Relaxed structures: W4S5Se3

The S and Se atoms of W4S5Se3 were arranged in different patterns on the sites that they share. All patterns used one cell of 12 atoms with 8 of these sites, and the atoms and the lattice relaxed.

W4S5Se3 (Pm), Pm order with 25% unlike pairs, relaxed in PBE+D3(BJ) (GPAW):
{"group": "Pm", "cell": {"a": 5.538, "b": 3.198, "c": 12.375, "beta": 90.01}, "sites": [["S", "1a", 0.3279, 0, 0.1246], ["S", "1a", 0.6617, 0, 0.6294], ["S", "1b", 0.1623, 0.5, 0.88], ["S", "1b", 0.1627, 0.5, 0.6272], ["S", "1b", 0.8291, 0.5, 0.1249], ["Se", "1a", 0.3289, 0, 0.3894], ["Se", "1a", 0.6622, 0, 0.8932], ["Se", "1b", 0.8285, 0.5, 0.3893], ["W", "1a", 0.3263, 0, 0.7539], ["W", "1a", 0.6617, 0, 0.2497], ["W", "1b", 0.1621, 0.5, 0.2499], ["W", "1b", 0.8315, 0.5, 0.7538]]}

W4S5Se3 (Pm), Pm order with 54% unlike pairs, relaxed in PBE+D3(BJ) (GPAW):
{"group": "Pm", "cell": {"a": 5.532, "b": 3.199, "c": 12.458, "beta": 90.46}, "sites": [["S", "1a", 0.3367, 0, 0.3708], ["S", "1a", 0.6603, 0, 0.8768], ["S", "1b", 0.1561, 0.5, 0.6277], ["S", "1b", 0.1594, 0.5, 0.8789], ["S", "1b", 0.8326, 0.5, 0.1233], ["Se", "1a", 0.332, 0, 0.1079], ["Se", "1a", 0.6539, 0, 0.6146], ["Se", "1b", 0.8376, 0.5, 0.386], ["W", "1a", 0.3216, 0, 0.7533], ["W", "1a", 0.6678, 0, 0.2471], ["W", "1b", 0.1682, 0.5, 0.247], ["W", "1b", 0.8268, 0.5, 0.7528]]}

W4S5Se3 (Pm), Pm order with 46% unlike pairs, relaxed in PBE+D3(BJ) (GPAW):
{"group": "Pm", "cell": {"a": 5.536, "b": 3.199, "c": 12.432, "beta": 90.47}, "sites": [["S", "1a", 0.3295, 0, 0.1183], ["S", "1a", 0.3346, 0, 0.3703], ["S", "1b", 0.1582, 0.5, 0.6244], ["S", "1b", 0.162, 0.5, 0.877], ["S", "1b", 0.8313, 0.5, 0.1209], ["Se", "1a", 0.6554, 0, 0.6137], ["Se", "1a", 0.6616, 0, 0.8878], ["Se", "1b", 0.836, 0.5, 0.3832], ["W", "1a", 0.3206, 0, 0.7508], ["W", "1a", 0.6631, 0, 0.2446], ["W", "1b", 0.1691, 0.5, 0.2446], ["W", "1b", 0.8316, 0.5, 0.7505]]}

W4S5Se3 (Pm), Pm order with 18% unlike pairs, relaxed in PBE+D3(BJ) (GPAW):
{"group": "Pm", "cell": {"a": 5.536, "b": 3.198, "c": 12.393, "beta": 90.02}, "sites": [["S", "1a", 0.6627, 0, 0.6237], ["S", "1a", 0.6637, 0, 0.8757], ["S", "1b", 0.1624, 0.5, 0.8755], ["S", "1b", 0.1631, 0.5, 0.6238], ["S", "1b", 0.8291, 0.5, 0.1206], ["Se", "1a", 0.3293, 0, 0.1074], ["Se", "1a", 0.3298, 0, 0.3834], ["Se", "1b", 0.8288, 0.5, 0.3856], ["W", "1a", 0.3297, 0, 0.7497], ["W", "1a", 0.6652, 0, 0.2456], ["W", "1b", 0.1599, 0.5, 0.2457], ["W", "1b", 0.8294, 0.5, 0.7495]]}
